Relaxed structures: Pb2Si3CGe4

Hydrostatic pressure was applied to Pb2Si3CGe4. The atoms and the lattice relaxed at each pressure.

Pb2Si3CGe4 (R3m), at 1.5 GPa, relaxed in PBEsol (VASP):
{"group": "R3m", "cell": {"a": 3.895, "c": 49.888}, "sites": [["C", "3a", 0, 0, 0.4482], ["Ge", "3a", 0, 0, 0.0615], ["Ge", "3a", 0, 0, 0.2511], ["Ge", "3a", 0, 0, 0.6474], ["Ge", "3a", 0, 0, 0.837], ["Pb", "3a", 0, 0, 0.0076], ["Pb", "3a", 0, 0, 0.197], ["Si", "3a", 0, 0, 0.4104], ["Si", "3a", 0, 0, 0.6002], ["Si", "3a", 0, 0, 0.7895]]}

Pb2Si3CGe4 (R3m), at 3 GPa, relaxed in PBEsol (VASP):
{"group": "R3m", "cell": {"a": 3.864, "c": 49.638}, "sites": [["C", "3a", 0, 0, 0.4484], ["Ge", "3a", 0, 0, 0.0614], ["Ge", "3a", 0, 0, 0.251], ["Ge", "3a", 0, 0, 0.6473], ["Ge", "3a", 0, 0, 0.8369], ["Pb", "3a", 0, 0, 0.0077], ["Pb", "3a", 0, 0, 0.1971], ["Si", "3a", 0, 0, 0.4105], ["Si", "3a", 0, 0, 0.6002], ["Si", "3a", 0, 0, 0.7894]]}

Pb2Si3CGe4 (R3m), at 4.5 GPa, relaxed in PBEsol (VASP):
{"group": "R3m", "cell": {"a": 3.834, "c": 49.436}, "sites": [["C", "3a", 0, 0, 0.5515], ["Ge", "3a", 0, 0, 0.1633], ["Ge", "3a", 0, 0, 0.3527], ["Ge", "3a", 0, 0, 0.7491], ["Ge", "3a", 0, 0, 0.9386], ["Pb", "3a", 0, 0, 0.8028], ["Pb", "3a", 0, 0, 0.9921], ["Si", "3a", 0, 0, 0.2107], ["Si", "3a", 0, 0, 0.3998], ["Si", "3a", 0, 0, 0.5895]]}
